Relaxed structures: AgCl

A uniaxial stress strained AgCl along [110]. Positive strain is tensile. The atoms and the rest of the lattice relaxed, so that the only stress is the imposed one.

AgCl (Fm-3m), relaxed in PBEsol+D3 (GPAW):
{"group": "Fm-3m", "cell": {"a": 5.394}, "sites": [["Ag", "4b", 0, 0, 0.5], ["Cl", "4a", 0, 0, 0]]}

AgCl (Fm-3m), relaxed in LDA (SIESTA):
{"group": "Fm-3m", "cell": {"a": 5.372}, "sites": [["Ag", "4b", 0, 0, 0.5], ["Cl", "4a", 0, 0, 0]]}

AgCl (Fm-3m), -1.5% uniaxial strain along [110], relaxed in PBEsol (VASP):
{"group": "Immm", "cell": {"a": 3.793, "b": 3.894, "c": 5.456}, "sites": [["Ag", "2b", 0, 0.5, 0.5], ["Cl", "2d", 0, 0.5, 0]]}

AgCl (Fm-3m), -1.5% uniaxial strain along [110], relaxed in PBEsol+D3 (GPAW):
{"group": "Immm", "cell": {"a": 3.757, "b": 3.858, "c": 5.404}, "sites": [["Ag", "2d", 0, 0.5, 0], ["Cl", "2b", 0, 0.5, 0.5]]}

AgCl (Fm-3m), -1.5% uniaxial strain along [110], relaxed in LDA (SIESTA):
{"group": "Immm", "cell": {"a": 3.742, "b": 3.849, "c": 5.375}, "sites": [["Ag", "2d", 0, 0.5, 0], ["Cl", "2b", 0, 0.5, 0.5]]}

AgCl (Fm-3m), -0.75% uniaxial strain along [110], relaxed in PBEsol (VASP):
{"group": "Immm", "cell": {"a": 3.821, "b": 3.871, "c": 5.451}, "sites": [["Ag", "2d", 0, 0.5, 0], ["Cl", "2b", 0, 0.5, 0.5]]}

AgCl (Fm-3m), -0.75% uniaxial strain along [110], relaxed in PBEsol+D3 (GPAW):
{"group": "Immm", "cell": {"a": 3.786, "b": 3.836, "c": 5.399}, "sites": [["Ag", "2d", 0, 0.5, 0], ["Cl", "2b", 0, 0.5, 0.5]]}

AgCl (Fm-3m), -0.75% uniaxial strain along [110], relaxed in LDA (SIESTA):
{"group": "Immm", "cell": {"a": 3.77, "b": 3.824, "c": 5.373}, "sites": [["Ag", "2d", 0, 0.5, 0], ["Cl", "2b", 0, 0.5, 0.5]]}

AgCl (Fm-3m), +0.75% uniaxial strain along [110], relaxed in PBEsol (VASP):
{"group": "Immm", "cell": {"a": 3.828, "b": 3.879, "c": 5.438}, "sites": [["Ag", "2a", 0, 0, 0], ["Cl", "2c", 0, 0, 0.5]]}

AgCl (Fm-3m), +0.75% uniaxial strain along [110], relaxed in PBEsol+D3 (GPAW):
{"group": "Immm", "cell": {"a": 3.793, "b": 3.843, "c": 5.389}, "sites": [["Ag", "2c", 0, 0, 0.5], ["Cl", "2a", 0, 0, 0]]}

AgCl (Fm-3m), +0.75% uniaxial strain along [110], relaxed in LDA (SIESTA):
{"group": "Immm", "cell": {"a": 3.773, "b": 3.827, "c": 5.37}, "sites": [["Ag", "2c", 0, 0, 0.5], ["Cl", "2a", 0, 0, 0]]}

AgCl (Fm-3m), +1.5% uniaxial strain along [110], relaxed in PBEsol (VASP):
{"group": "Immm", "cell": {"a": 3.807, "b": 3.908, "c": 5.43}, "sites": [["Ag", "2a", 0, 0, 0], ["Cl", "2c", 0, 0, 0.5]]}

AgCl (Fm-3m), +1.5% uniaxial strain along [110], relaxed in PBEsol+D3 (GPAW):
{"group": "Immm", "cell": {"a": 3.771, "b": 3.872, "c": 5.382}, "sites": [["Ag", "2c", 0, 0, 0.5], ["Cl", "2a", 0, 0, 0]]}

AgCl (Fm-3m), +1.5% uniaxial strain along [110], relaxed in LDA (SIESTA):
{"group": "Immm", "cell": {"a": 3.747, "b": 3.856, "c": 5.367}, "sites": [["Ag", "2c", 0, 0, 0.5], ["Cl", "2a", 0, 0, 0]]}

AgCl (Fm-3m), +1.5% uniaxial strain along [110], other dimensions held, relaxed in PBEsol (VASP):
{"group": "Immm", "cell": {"a": 3.85, "b": 3.908, "c": 5.445}, "sites": [["Ag", "2c", 0, 0, 0.5], ["Cl", "2a", 0, 0, 0]]}

AgCl (Fm-3m), +1.5% uniaxial strain along [110], other dimensions held, relaxed in PBEsol+D3 (GPAW):
{"group": "Immm", "cell": {"a": 3.814, "b": 3.872, "c": 5.394}, "sites": [["Ag", "2c", 0, 0, 0.5], ["Cl", "2a", 0, 0, 0]]}

AgCl (Fm-3m), +1.5% uniaxial strain along [110], other dimensions held, relaxed in LDA (SIESTA):
{"group": "Immm", "cell": {"a": 3.799, "b": 3.856, "c": 5.372}, "sites": [["Ag", "2c", 0, 0, 0.5], ["Cl", "2a", 0, 0, 0]]}
